Crystal record: AuTlI3Br (Cc)

AuTlI3Br was derived from AuTlBr4 (C2/m) by replacing 75% of the Br by I in an ordered pattern.

How was it computed?
r2SCAN+rVV10: meta-GGA DFT (our DFT code), gave the structure
HSE06: hybrid DFT (VASP), at the r2SCAN+rVV10 geometry
rVV10: plane-wave DFT (our DFT code), relaxed for itself
HISS+SOC: hybrid DFT (our DFT code), at the r2SCAN+rVV10 geometry

Computing times, on virtual CPUs of a shared Intel Xeon server
Method | k-points | One run
r2SCAN+rVV10 (our DFT code) | 4×4×4 | 4.2 min on 2 CPUs
rVV10 (our DFT code) | 4×4×4 | 4.1 min on 1 CPU
r2SCAN (our DFT code) | 4×4×4 | 5.4 min on 4 CPUs
HSE06 (VASP) | 2×2×2 | not given
HISS+SOC (our DFT code) | 2×2×2 | 8.1 min on 6 CPUs
One run is the wall time to compute the 12-atom cell from scratch, at fixed geometry with those k-points, plus any analysis of its bands, orbitals and charges, which differs between methods.

The formation energy's elemental references include the Br2 molecule and the I2 molecule. HISS is a doubly range-separated hybrid on PBE, with exact exchange only at middle range.

What does the calculation predict?
Property | Method and value
Band gap (eV) | r2SCAN+rVV10 gives 0.51, HSE06 gives 0.97, rVV10 gives 0.23, HISS+SOC gives 1.15
Formation energy (eV/atom) | r2SCAN+rVV10 gives −0.576, rVV10 gives −0.598
Volume per atom (Å³) | r2SCAN+rVV10 gives 37.65, rVV10 gives 38.23
Bulk modulus (GPa) | rVV10 gives 17
Harmonic-mean electron mass (m_e) | r2SCAN+rVV10 gives 0.431
Shear modulus (GPa) | rVV10 gives 6

In r2SCAN+rVV10 the gap is indirect; the valence edge is mainly I p; the conduction edge is mainly I p and Au d.

What is known of its stability?
At 0 K, r2SCAN+rVV10 finds no imaginary vibration at the zone centre.

Where are the atoms?
Monoclinic, Cc (No. 9), with a = 9.672 Å, b = 13.786 Å, c = 7.979 Å, β = 121.9°
I 4a (0.404, 0.6150, 0.437), 4a (0.413, 0.1129, 0.943), 4a (0.089, 0.1074, 0.062)
Br 4a (0.093, 0.3710, 0.061)
Au 4a (0.247, 0.2460, 0.000)
Tl 4a (0.254, 0.2483, 0.496)